Crystal record: Yb2PdPt5 (I4/mmm)

Yb2PdPt5 was built from YbPt3 (Pm-3m) by replacing 16.7% of the Pt by Pd in an ordered pattern.

The geometry is from r2SCAN (our DFT code, 500 eV cutoff) under symmetry constraints. Values from PBEsol (our DFT code) and the machine-learned potential PET-OMat-S follow a separate relaxation.

Computing times, on virtual CPUs of a shared AMD EPYC server
Method | k-points | One run
r2SCAN (our DFT code) | 9×9×9 | 95 s on 2 CPUs
PBEsol (our DFT code) | 9×9×9 | 88 s on 1 CPU
OFR2 (VASP) | 9×9×9 | not given
PET-OMat-S | n/a | under 1 s on 1 CPU
One run is the wall time to compute the 8-atom cell from scratch, at fixed geometry with those k-points, plus any analysis of its bands, orbitals and charges, which differs between methods.

The density of states is a broadened average over interpolated bands, and can be 20% or more from the value at the Fermi level itself.

Formation energy (eV/atom): r2SCAN gives −0.824, PBEsol gives −0.733, PET-OMat-S gives −1.056
Volume per atom (Å³): r2SCAN gives 16.87, PBEsol gives 16.47, PET-OMat-S gives 17.00
Bulk modulus (GPa): r2SCAN gives 173, PBEsol gives 184, PET-OMat-S gives 167
Density of states within 0.4 eV of E_F (states/eV per atom): r2SCAN gives 4.20, PBEsol gives 4.47
Shear modulus (GPa): r2SCAN gives 65, PBEsol gives 73, PET-OMat-S gives 69

It has no band gap in r2SCAN, and the states at the Fermi level are mainly Yb f. LDA in the program VASP disagrees on the density of states within 0.4 eV of E_F, giving 0.76 states/eV per atom. OFR2 in the program VASP disagrees on the density of states within 0.4 eV of E_F, giving 0.79 states/eV per atom.

At 0 K, PBEsol finds no imaginary vibration at the zone centre. Its r2SCAN energy of mixing from YbPt3 and YbPd3 in the Pm-3m structure is −7 meV/atom.

The crystal is tetragonal (I4/mmm). Its primitive cell in extended XYZ format, in Å:
8
Lattice="4.1061 0 4.0543 0 4.0543 4.0543 0 -4.0543 4.0543" pbc="T T T"
Yb 0 0 0
Yb 0 0 4.054
Pd 0 2.027 2.027
Pt 0 -2.027 2.027
Pt 2.053 0 2.027
Pt 2.053 0 6.081
Pt 2.053 -2.027 4.054
Pt 2.053 2.027 4.054